Crystal record: Y3Os4Fe4C6 (Fmmm)

The starting structure is that of Y3Os8B6 (Fmmm), with the Os on one of its sites replaced by Fe, and B replaced by C.

VASP relaxed the atoms and the lattice in PBE, with PBE PAW potentials (C, Fe_pv, Y_sv, Os), a 520 eV cutoff, Gaussian smearing of 0.1 eV and 6×6×6 k-points along the computed cell's own vectors. The spins are collinear and spin–orbit coupling is left out, so no moment has an orbital part. An atom's moment is the part within a sphere round it, so the atoms' moments needn't add up to the cell's.

Computing times, on virtual CPUs of a shared Intel Xeon server
Method | k-points | Work | Runs | Total CPU time
PBE (VASP) | 6×6×6 | 1 cell of 17 atoms, relaxed | 7 | 3.8 h
A total includes any relaxation, mostly from another method's geometry, and further runs for band edges, spin states, other properties or references, whose cells and meshes can differ.

The PBE formation energy is against the pure elements, each relaxed by the same method, and has no fitted corrections. In a test on known compounds, such values lay typically 0.05 eV per atom from measured enthalpies, and over 0.18 in one case of ten.

The crystal is orthorhombic (Fmmm). Its 17-atom cell in fractional coordinates:
a, b, c = 5.287, 5.475, 8.574 Å; α, β, γ = 81.44°, 107.96°, 118.87°
C 0.1691 0.6727 0.6655
C 0.8309 0.3273 0.3345
C 0.5036 0.6727 0.3345
C 0.3153 0.6306 0
C 0.4964 0.3273 0.6655
C 0.6847 0.3694 0
Fe 0.4181 0.5 0.8363
Fe 0.9181 0.5 0.8363
Fe 0.0819 0.5 0.1637
Fe 0.5819 0.5 0.1637
Y 0 0 0
Y 0.8182 0 0.6364
Y 0.1818 0 0.3636
Os 0.5879 0 0.1757
Os 0.4121 0 0.8243
Os 0.75 0.5 0.5
Os 0.25 0.5 0.5

Spin moments in μB, in the same order of atoms:
PBE: 0.00 0.00 0.00 0.00 0.00 0.00 0.00 0.00 0.00 0.00 0.00 0.00 0.00 0.00 0.00 0.00 0.00

Property | Method and value
Net spin moment of the 17-atom cell | PBE gives 0.00 μB
Formation energy | PBE gives 0.032 eV/atom
Volume | PBE gives 12.16 Å³ per atom

In PBE the state given has no atom with a moment of 0.1 μB or more, and no gap or one of under 0.1 eV. Its spins started with sizes of 3 μB on Fe. The crystal was first relaxed from a start with parallel spins, and two other patterns of signs were then tried at that geometry. Both ended with much the same moments as the first. An order that wasn't tried may lie lower. The relaxation kept the symmetry of the atoms and their starting spins. Any distortions of under 0.02 Å were then averaged out.

As the formation energy is positive, the crystal is unstable against its elements in this method.